CuAg2C3N3S3 (Cm)

This crystal was built from CuCNS (R3m) by replacing 66.7% of the Cu by Ag in an ordered pattern.

HSE06: hybrid DFT (our DFT code), gave the structure
r2SCAN: meta-GGA DFT (our DFT code), relaxed for itself
PET-OMAD-S: machine-learned potential, relaxed for itself

Computing times, on virtual CPUs of a shared AMD EPYC server
Method | k-points | One run
HSE06 (our DFT code) | 3×3×3 | 2.4 min on 1 CPU
r2SCAN (our DFT code) | 5×5×5 | 2.3 min on 1 CPU
LAK (VASP) | 5×5×5 | not given
r2SCAN-L (VASP) | 5×5×5 | not given
HSE03 (our DFT code) | 3×3×3 | 2.5 min on 1 CPU
PET-OMAD-S | n/a | 1 s on 1 CPU
One run is the wall time to compute the 12-atom cell from scratch, at fixed geometry with those k-points, plus any analysis of its bands, orbitals and charges, which differs between methods. Semilocal runs correct the energies, forces and stresses of HSE06 (our DFT code) and HSE03 (our DFT code) for a coarse k-mesh, and a single run's time leaves them out.

The formation energy's elemental references include diamond-cubic C and the S8 molecule. The HSE06 k-mesh is coarse, which can put its gap about 0.05 eV off.

The crystal is monoclinic (Cm). Its primitive cell in POSCAR format:
CuAg2C3N3S3
1.0
0 -2.3532 5.6439
6.2791 3.6295 0.0385
-6.2791 3.6295 0.0385
C N S Ag Cu
3 3 3 2 1
Direct
0.4592 0.1652 0.4986
0.4207 0.4761 0.1204
0.4207 0.7871 0.8094
0.6632 0.2221 0.5554
0.6243 0.5489 0.194
0.6243 0.8607 0.8823
0.1659 0.08 0.4133
0.128 0.3745 0.0181
0.128 0.6848 0.7078
0.0149 0.0088 0.0154
0.0149 0.682 0.3421
0.0051 0.3329 0.6662

Property | HSE06 | r2SCAN | PET-OMAD-S
Band gap (eV) | 3.26 | 2.38 | n/a
Formation energy (eV/atom) | 0.174 | 0.169 | 0.229
Volume per atom (Å³) | 21.53 | 20.52 | 19.76
Bulk modulus (GPa) | n/a | n/a | 38
Harmonic-mean electron mass (m_e) | n/a | 0.586 | n/a
Harmonic-mean hole mass (m_e) | n/a | 0.80 | n/a

In HSE06 the gap is indirect.

At 0 K, HSE06 finds no imaginary vibration at the zone centre. In HSE06 it is unstable against its elements.